Relaxed structures: EuAl2

One point defect at a time was put into EuAl2: Al vacancy; Eu vacancy; Al-on-Eu antisite. The perfect cell has 24 atoms. Its lattice was held, and the atoms relaxed.

EuAl2 (Fd-3m), spin-polarized, relaxed in PBEsol (VASP):
{"group": "Fd-3m", "origin": 2, "cell": {"a": 7.949}, "sites": [["Al", "16c", 0, 0, 0], ["Eu", "8b", 0.125, 0.125, 0.625]]}

A neutral Al-on-Eu antisite in EuAl2 (Fd-3m), 24-atom cell, spin-polarized, relaxed in PBEsol (VASP):
{"group": "P-43m", "cell": {"a": 7.949}, "sites": [["Al", "1a", 0, 0, 0], ["Al", "4e", 0.3745, 0.3745, 0.3745], ["Al", "12i", 0.1257, 0.1257, 0.3769], ["Eu", "3c", 0, 0.5, 0.5], ["Eu", "4e", 0.2404, 0.2404, 0.7596]]}
